Magnetic moments of Fe5Ga3Sn2 (Cmcm)

The starting structure is that of Ni5Ga3Sn2 (Cmcm), with Ni replaced by Fe.

Method
VASP relaxed the atoms and the lattice in PBE, with PBE PAW potentials (Fe_pv, Ga_d, Sn_d), a 520 eV cutoff, Gaussian smearing of 0.1 eV and 7×7×2 k-points along the computed cell's own vectors. The spins are collinear and spin–orbit coupling is left out, so no moment has an orbital part. An atom's moment is the part within a sphere round it, so the atoms' moments needn't add up to the cell's. In a test, such moments on V to Ni lay typically 0.2 to 0.4 μB from measured ordered moments. In a test, a search of spin orders like the one below ended with antiparallel spins for three in four known antiferromagnets, and with parallel ones for seven in eight ferromagnets.

Computing times, on virtual CPUs of a shared Intel Xeon server
Method | k-points | Work | Runs | Total CPU time
PBE (VASP) | 7×7×2 | 1 cell of 20 atoms, relaxed | 5 | 22 h
A total includes any relaxation, mostly from another method's geometry, and further runs for band edges, spin states, other properties or references, whose cells and meshes can differ.

The PBE formation energy is against the pure elements, each relaxed by the same method, and has no fitted corrections. In a test on known compounds, such values lay typically 0.05 eV per atom from measured enthalpies, and over 0.18 in one case of ten. It doesn't show whether the crystal is stable against other compounds.

Structure
The crystal is orthorhombic (Cmcm). Its 20-atom cell in JSON:
{"lattice_angstrom": [[2.1171, -6.13, 0.0], [2.1171, 6.13, 0.0], [0.0, 0.0, 11.6745]], "species": ["Fe", "Fe", "Fe", "Fe", "Fe", "Fe", "Fe", "Fe", "Fe", "Fe", "Ga", "Ga", "Ga", "Ga", "Ga", "Ga", "Sn", "Sn", "Sn", "Sn"], "fractional": [[0.3481, 0.6519, 0.3669], [0.6519, 0.3481, 0.6331], [0.3481, 0.6519, 0.1331], [0.6519, 0.3481, 0.8669], [0.9744, 0.0256, 0.3852], [0.0256, 0.9744, 0.6148], [0.9744, 0.0256, 0.1148], [0.0256, 0.9744, 0.8852], [0.1611, 0.8389, 0.25], [0.8389, 0.1611, 0.75], [0.1748, 0.8252, 0.471], [0.8252, 0.1748, 0.529], [0.1748, 0.8252, 0.029], [0.8252, 0.1748, 0.971], [0.5, 0.5, 0.5], [0.5, 0.5, 0.0], [0.788, 0.212, 0.25], [0.212, 0.788, 0.75], [0.5365, 0.4635, 0.25], [0.4635, 0.5365, 0.75]]}

Spin moments in μB, in the same order of atoms:
PBE: 1.87 1.87 1.87 1.87 2.22 2.22 2.22 2.22 1.88 1.88 −0.10 −0.10 −0.10 −0.10 −0.07 −0.07 −0.10 −0.10 −0.10 −0.10

Results
Property | Method and value
Net spin moment of the 20-atom cell | PBE gives 18.90 μB
Formation energy | PBE gives −0.034 eV/atom
Volume | PBE gives 15.15 Å³ per atom

In PBE the state given has parallel spins, and no gap or one of under 0.1 eV. Its spins started with sizes of 3 μB on Fe. The crystal was first relaxed from a start with parallel spins, and two other patterns of signs were then tried at that geometry. The first state is the one given. The nearest other had antiparallel spins that cancel, and lay 40 meV per atom of Fe above it. An order that wasn't tried may lie lower. The relaxation kept the symmetry of the atoms and their starting spins. Any distortions of under 0.02 Å were then averaged out.